Relaxed structures: ZrO2

In ZrO2, one Zr atom in 8 was replaced by Ca, Ag or Sn. All runs used one cell of 24 atoms, in which the atoms and the lattice relaxed.

ZrO2 (Pca21), relaxed in r2SCAN+D3(BJ):
{"group": "Pca2_1", "cell": {"a": 5.27, "b": 5.06, "c": 5.083}, "sites": [["O", "4a", 0.1329, 0.4304, 0.3599], ["O", "4a", 0.2314, 0.9623, 0.7502], ["Zr", "4a", 0.0307, 0.2331, 0.9988]]}

Ca substituting for Zr in ZrO2 (Pca21), 1 in 8, spin-polarized, relaxed in HSE06:
24
Lattice="-0.0409 5.1393 5.1509 0.0487 -5.2252 5.2357 5.2498 -5.2273 0.0467" pbc="T T T"
O 3.959 -5.184 1.435
O 1.441 -0.26 1.417
O 3.529 -2.411 1.792
Zr 2.525 -4.021 2.609
Zr 5.078 -6.461 2.675
O 1.169 -0.228 3.947
O 3.754 0.007 3.871
O 3.881 -4.935 3.977
O 2.141 -2.857 4.301
O 4.441 -7.38 4.357
O 4.46 -2.333 4.488
O 1.829 2.144 4.526
Zr 2.813 -6.439 5.207
Zr 2.709 -1.181 5.244
Zr 0.149 1.132 5.224
Ca 0.165 -3.961 5.264
O 1.327 -0.203 6.483
O 4.027 -5.106 6.558
O 3.172 -2.455 6.967
O 0.651 2.186 7.051
O 0.966 -2.826 7.17
Zr 5.086 -6.38 7.846
Zr 2.494 -4.172 7.885
O 1.321 -0.386 9.044

Ca substituting for Zr in ZrO2 (Pca21), 1 in 8, spin-polarized, relaxed in PBEsol:
24
Lattice="0.0176 5.1209 5.1391 0.0182 -5.1852 5.2028 5.2086 -5.1531 0.0505" pbc="T T T"
O 3.91 -5.1 1.442
O 1.436 -0.254 1.41
O 3.47 -2.345 1.802
Zr 5.038 -6.345 2.64
Zr 2.448 -3.994 2.608
O 1.159 -0.185 3.926
O 3.748 0.06 3.876
O 3.833 -4.866 3.981
O 4.38 -7.312 4.336
O 1.99 -2.822 4.29
O 4.576 -2.244 4.476
O 1.928 2.18 4.493
Zr 2.777 -6.321 5.194
Zr 2.744 -1.199 5.191
Zr 0.147 1.168 5.192
Ca 0.128 -3.936 5.252
O 4.009 -5.029 6.531
O 1.361 -0.209 6.46
O 3.311 -2.424 6.916
O 0.71 2.2 7.007
O 0.898 -2.837 7.169
Zr 5.081 -6.33 7.845
Zr 2.474 -4.092 7.823
O 1.356 -0.337 9.014

Ca substituting for Zr in ZrO2 (Pca21), 1 in 8, spin-polarized, relaxed in r2SCAN:
24
Lattice="0.0082 5.1466 5.1606 0.0212 -5.2338 5.2469 5.2326 -5.1966 0.0586" pbc="T T T"
O 1.448 -0.251 1.423
O 3.943 -5.175 1.469
O 3.519 -2.393 1.804
Zr 2.483 -4.001 2.636
Zr 5.068 -6.417 2.69
O 3.759 0.033 3.904
O 3.842 -4.904 4.027
O 1.158 -0.189 3.952
O 2.018 -2.828 4.308
O 4.372 -7.381 4.358
O 4.598 -2.301 4.48
O 1.874 2.198 4.523
Zr 2.789 -6.385 5.238
Zr 2.739 -1.208 5.241
Zr 0.134 1.148 5.243
Ca 0.122 -3.963 5.296
O 1.368 -0.206 6.496
O 4.029 -5.101 6.594
O 3.263 -2.485 6.94
O 0.685 2.199 7.053
O 0.968 -2.838 7.184
Zr 5.108 -6.387 7.901
Zr 2.49 -4.164 7.891
O 1.349 -0.357 9.069

Ca substituting for Zr in ZrO2 (Pca21), 1 in 8, spin-polarized, relaxed in r2SCAN+D3(BJ):
24
Lattice="-0.0102 5.1471 5.1567 0.0305 -5.2122 5.2209 5.2258 -5.2001 0.0427" pbc="T T T"
O 3.936 -5.15 1.428
O 1.439 -0.258 1.412
O 3.5 -2.384 1.795
Zr 2.49 -4.014 2.594
Zr 5.06 -6.417 2.661
O 1.168 -0.203 3.939
O 3.759 0.05 3.881
O 3.847 -4.903 3.974
O 2.059 -2.837 4.295
O 4.431 -7.349 4.356
O 4.49 -2.294 4.479
O 1.869 2.164 4.531
Zr 2.794 -6.405 5.202
Zr 2.728 -1.166 5.225
Zr 0.142 1.162 5.212
Ca 0.147 -3.957 5.261
O 4.013 -5.07 6.549
O 1.342 -0.197 6.479
O 3.224 -2.432 6.948
O 0.671 2.2 7.051
O 0.935 -2.827 7.167
Zr 5.079 -6.361 7.849
Zr 2.482 -4.137 7.859
O 1.335 -0.359 9.04

Ag substituting for Zr in ZrO2 (Pca21), 1 in 8, spin-polarized, relaxed in HSE06:
24
Lattice="-0.0435 5.1978 5.2475 0.0225 -4.9147 4.9672 5.3023 -5.0905 -0.1509" pbc="T T T"
O 4.028 -4.779 1.03
O 3.399 -2.144 1.773
Zr 5.143 -6.223 2.282
Zr 2.422 -3.875 2.359
O 3.942 -4.786 3.595
O 1.248 -0.201 3.742
O 4.599 -7.131 4.175
O 1.914 -2.831 4.355
O 4.493 -2.03 4.463
O 2.007 2.19 4.456
Zr 2.881 -6.065 4.893
Zr 0.145 1.303 4.941
Zr 2.761 -1.027 5.041
Ag 0.25 -3.569 5.165
O 4.031 -4.665 6.131
O 1.372 -4.956 6.153
O 1.317 -0.021 6.293
O 3.275 -1.947 6.907
O 0.696 2.401 6.936
Zr 2.54 -3.736 7.487
Zr 5.08 -5.948 7.577
O 0.679 -2.766 7.717
O 3.816 -4.73 8.658
O 1.393 -0.143 8.806

Ag substituting for Zr in ZrO2 (Pca21), 1 in 8, spin-polarized, relaxed in PBEsol:
24
Lattice="-0.0095 5.1198 5.1798 0.0188 -4.9323 4.9936 5.2845 -5.0407 -0.0883" pbc="T T T"
O 4.037 -4.763 1.104
O 1.377 -0.116 1.214
O 3.306 -2.096 1.827
Zr 5.139 -6.184 2.37
Zr 2.428 -3.857 2.425
O 3.923 -4.807 3.662
O 1.249 -0.188 3.754
O 4.628 -7.099 4.285
O 1.957 -2.849 4.363
O 4.523 -2.087 4.401
O 2.003 2.16 4.454
Zr 2.836 -6.118 4.94
Zr 2.798 -1.048 5.03
Zr 0.178 1.235 4.979
Ag 0.283 -3.621 5.215
O 4.036 -4.673 6.197
O 1.37 -0.089 6.302
O 3.32 -1.962 6.916
O 0.687 2.284 6.917
O 0.665 -2.778 7.294
Zr 2.533 -3.729 7.528
Zr 5.087 -5.975 7.558
O 3.825 -4.744 8.72
O 1.35 -0.17 8.819

Ag substituting for Zr in ZrO2 (Pca21), 1 in 8, spin-polarized, relaxed in r2SCAN:
24
Lattice="-0.0191 5.1449 5.2078 0.0203 -4.9585 5.0225 5.3123 -5.0721 -0.0919" pbc="T T T"
O 4.061 -4.793 1.111
O 1.383 -0.108 1.217
O 3.327 -2.12 1.828
Zr 5.169 -6.223 2.385
Zr 2.445 -3.878 2.444
O 3.939 -4.836 3.682
O 1.248 -0.186 3.773
O 4.643 -7.147 4.304
O 1.954 -2.86 4.397
O 4.541 -2.109 4.418
O 1.993 2.174 4.464
Zr 2.842 -6.155 4.967
Zr 0.17 1.241 5.014
Zr 2.807 -1.059 5.063
Ag 0.277 -3.637 5.246
O 4.059 -4.707 6.233
O 1.376 -0.083 6.329
O 3.335 -1.988 6.949
O 0.688 2.302 6.96
O 0.671 -2.793 7.326
Zr 5.111 -6.006 7.608
Zr 2.552 -3.757 7.572
O 3.837 -4.783 8.763
O 1.354 -0.18 8.855

Ag substituting for Zr in ZrO2 (Pca21), 1 in 8, spin-polarized, relaxed in r2SCAN+D3(BJ):
24
Lattice="-0.0198 5.1273 5.1868 0.0218 -4.9471 5.008 5.2996 -5.0587 -0.0882" pbc="T T T"
O 4.044 -4.775 1.108
O 1.373 -0.114 1.208
O 3.313 -2.107 1.833
Zr 5.156 -6.206 2.377
Zr 2.439 -3.87 2.436
O 3.935 -4.823 3.669
O 1.254 -0.194 3.754
O 4.64 -7.122 4.302
O 1.955 -2.862 4.389
O 4.536 -2.099 4.411
O 1.996 2.156 4.457
Zr 2.836 -6.14 4.951
Zr 2.802 -1.057 5.041
Zr 0.171 1.234 4.99
Ag 0.275 -3.63 5.229
O 4.043 -4.693 6.21
O 1.365 -0.095 6.304
O 3.319 -1.979 6.932
O 0.68 2.283 6.939
O 0.661 -2.801 7.309
Zr 2.549 -3.753 7.545
Zr 5.1 -5.992 7.579
O 3.841 -4.764 8.737
O 1.356 -0.189 8.823

Sn substituting for Zr in ZrO2 (Pca21), 1 in 8, relaxed in HSE06:
24
Lattice="0.0575 5.0837 5.1263 0.0354 -5.0137 5.0567 5.2991 -5.0373 0.0134" pbc="T T T"
O 4.156 -4.837 1.219
O 1.492 -0.14 1.316
O 3.404 -2.182 1.822
Zr 5.17 -6.209 2.562
Zr 2.505 -3.846 2.55
O 3.83 -4.919 3.792
O 3.778 0.107 3.798
O 1.179 -0.129 3.856
O 4.603 -7.286 4.337
O 1.977 -2.806 4.343
O 4.6 -2.2 4.361
O 1.971 2.256 4.359
Zr 2.856 -6.233 5.11
Zr 2.854 -1.148 5.13
Zr 0.219 1.231 5.118
Sn 0.295 -3.774 5.174
O 4.171 -4.82 6.353
O 1.537 -0.113 6.416
O 0.803 -2.761 6.898
O 3.472 -2.129 6.914
O 0.822 2.272 6.886
Zr 5.189 -6.132 7.677
Zr 2.575 -3.804 7.655
O 1.192 -0.046 8.962

Sn substituting for Zr in ZrO2 (Pca21), 1 in 8, relaxed in PBEsol:
24
Lattice="0.0202 5.0718 5.1018 0.0154 -5.0213 5.0517 5.2692 -5.044 -0.0065" pbc="T T T"
O 4.08 -4.833 1.228
O 1.434 -0.171 1.293
O 3.34 -2.155 1.828
Zr 5.131 -6.224 2.52
Zr 2.476 -3.86 2.517
O 3.851 -4.882 3.783
O 1.214 -0.168 3.823
O 4.571 -7.235 4.343
O 1.948 -2.848 4.339
O 4.56 -2.178 4.353
O 1.943 2.207 4.362
Zr 2.815 -6.219 5.06
Sn 0.23 -3.814 5.122
Zr 2.811 -1.149 5.074
Zr 0.183 1.198 5.064
O 4.078 -4.814 6.329
O 1.453 -0.155 6.369
O 0.733 -2.814 6.907
O 3.375 -2.117 6.902
O 0.738 2.214 6.884
Zr 5.123 -6.16 7.608
Zr 2.52 -3.827 7.608
O 3.836 -4.85 8.856
O 1.208 -0.119 8.914

Sn substituting for Zr in ZrO2 (Pca21), 1 in 8, relaxed in r2SCAN:
24
Lattice="0.04 5.0957 5.1342 0.0243 -5.0324 5.0713 5.3053 -5.0558 0.0019" pbc="T T T"
O 4.143 -4.848 1.223
O 1.473 -0.149 1.305
O 3.384 -2.175 1.832
Zr 5.173 -6.237 2.549
Zr 2.504 -3.862 2.544
O 3.851 -4.916 3.801
O 3.809 0.139 3.813
O 1.196 -0.149 3.854
O 4.605 -7.292 4.354
O 1.967 -2.834 4.36
O 4.597 -2.197 4.371
O 1.962 2.244 4.374
Zr 2.844 -6.248 5.103
Zr 2.841 -1.149 5.12
Zr 0.198 1.219 5.109
Sn 0.268 -3.806 5.17
O 4.147 -4.831 6.363
O 1.508 -0.13 6.417
O 0.769 -2.792 6.922
O 3.438 -2.128 6.933
O 0.785 2.256 6.909
Zr 5.181 -6.163 7.672
Zr 2.561 -3.823 7.659
O 1.197 -0.075 8.973

Sn substituting for Zr in ZrO2 (Pca21), 1 in 8, relaxed in r2SCAN+D3(BJ):
24
Lattice="0.0254 5.0785 5.112 0.0165 -5.025 5.0588 5.2805 -5.0471 -0.0048" pbc="T T T"
O 4.102 -4.832 1.221
O 1.442 -0.162 1.287
O 3.348 -2.156 1.836
Zr 5.143 -6.228 2.529
Zr 2.485 -3.859 2.528
O 3.852 -4.891 3.786
O 1.211 -0.166 3.828
O 4.584 -7.257 4.352
O 1.95 -2.848 4.357
O 4.572 -2.182 4.361
O 1.948 2.217 4.367
Zr 2.821 -6.229 5.074
Sn 0.24 -3.816 5.136
Zr 2.82 -1.148 5.087
Zr 0.185 1.203 5.078
O 4.098 -4.819 6.336
O 1.469 -0.148 6.38
O 0.737 -2.812 6.91
O 3.39 -2.119 6.916
O 0.749 2.226 6.895
Zr 5.143 -6.163 7.629
Zr 2.532 -3.826 7.622
O 3.839 -4.857 8.864
O 1.202 -0.105 8.932
